Trigonal LiBaBiCl6 from first principles

The starting structure is a calculated one from the Alexandria database (agm005099754).

Method
VASP relaxed the cell in PBEsol, with PBE PAW potentials (Li_sv, Cl, Ba_sv_GW, Bi_d), a 520 eV cutoff, Gaussian smearing of 0.02 eV. That geometry also served for the hybrid HSE06 (VASP). A copy was also relaxed with the machine-learned potential SevenNet-l3i5.

Computing times, on virtual CPUs of a shared AMD EPYC server
Method | k-points | One run
PBEsol (VASP) | 4×4×4 | not given
r2SCAN (GPAW) | 4×4×4 | 3.3 min on 2 CPUs
HSE06 (VASP) | 3×3×2 | not given
DD-r2SCANH (VASP) | 3×3×2 | not given
SevenNet-l3i5 | n/a | under 1 s on 1 CPU
One run is the wall time to compute the 9-atom cell from scratch, at fixed geometry with those k-points, plus any analysis of its bands, orbitals and charges, which differs between methods. One run of DD-r2SCANH (VASP) leaves out the run for its permittivity.

Spin-orbit coupling is left out of the properties listed below, though the crystal holds Bi.

Structure
data_LiBaBiCl6
_symmetry_space_group_name_H-M 'P312'
_symmetry_Int_Tables_number 149
_cell_length_a 6.772
_cell_length_b 6.772
_cell_length_c 6.602
_cell_angle_alpha 90
_cell_angle_beta 90
_cell_angle_gamma 120
loop_
_atom_site_label
_atom_site_fract_x
_atom_site_fract_y
_atom_site_fract_z
Li1 0 0 0
Cl1 0.3175 0.2947 0.2285
Ba1 0.3333 0.6667 0.5
Bi1 0.6667 0.3333 0

Stability
At 0 K, PBEsol finds no imaginary vibration at the zone centre, though SevenNet-l3i5 finds a vibration that is very soft or unstable.

Properties
Band gap (eV): PBEsol gives 3.89, HSE06 gives 4.95
Formation energy (eV/atom): PBEsol gives −1.728, SevenNet-l3i5 gives −1.733
Volume per atom (Å³): PBEsol gives 29.14, SevenNet-l3i5 gives 30.88
Bulk modulus (GPa): PBEsol gives 24, SevenNet-l3i5 gives 21
Harmonic-mean electron mass (m_e): PBEsol gives 0.795

In PBEsol the gap is nearly direct; the valence edge is mainly Cl p; the conduction edge is mainly Bi p. HLE17 in the program VASP has no result, as it failed a test of convergence.